Crystal record: LaPtNiIn2 (P4/nmm)

This crystal was built from LaPtPdAl2 (P4/nmm) by replacing Al by In, then replacing Pd by Ni.

Structure relaxed by PBEsol in the program VASP. Relaxed separately: the machine-learned potential PET-OMat-S.

Computing times, on virtual CPUs of a shared Intel Xeon server
Method | k-points | One run
PBEsol (VASP) | 7×7×3 | not given
r2SCAN (GPAW) | 7×7×3 | 13 min on 8 CPUs
PET-OMat-S | n/a | under 1 s on 1 CPU
PBEsol+DMFT (w2dynamics) | 8×8×4 | not given
One run is the wall time to compute the 10-atom cell from scratch, at fixed geometry with those k-points, plus any analysis of its bands, orbitals and charges, which differs between methods. DMFT's k-points and times are for primitive cells, which can have fewer atoms, and one run covers its bands and all the iterations of its loop.

The cell's proportions changed by 24% as it relaxed. A machine-learned potential finds that this structure, once disturbed, distorts and gains at least 64 meV per atom. In a related crystal, the density of states at E_F still moved on a denser k-mesh. The properties listed below are for a state with no moment on Ni. The density of states is a broadened average over interpolated bands, and can be 20% or more from the value at the Fermi level itself.

The crystal is tetragonal (P4/nmm). Its primitive cell in extended XYZ format, in Å:
10
Lattice="3.1953 0 3.1953 3.1953 0 -3.1953 0 10.4082 0" pbc="T T T"
In 0 5.204 0
In 3.195 5.204 0
In 1.598 9.309 1.598
In 1.598 1.099 -1.598
Ni 0 0 0
Ni 3.195 0 0
La 1.598 2.432 1.598
La 1.598 7.977 -1.598
Pt 1.598 6.698 1.598
Pt 1.598 3.71 -1.598

Formation energy (eV/atom): PBEsol gives −0.554, PET-OMat-S gives −0.557
Volume per atom (Å³): PBEsol gives 21.25, PET-OMat-S gives 22.17
Density of states at E_F (states/eV per atom): PBEsol gives 0.75

It has no band gap in PBEsol. Dynamical mean-field theory (PBEsol+DMFT in w2dynamics; U = 8.5 eV and J = 0.93 eV on Ni d; no 4f states) describes the paramagnet at 600 K. Such results depend on U and J. The paramagnet is a Fermi liquid. It has a mass enhancement of 1.1 and no large unscreened d moment.

At 0 K, PET-OMat-S finds it unstable, with imaginary vibration at the zone centre (down to 63i cm⁻¹).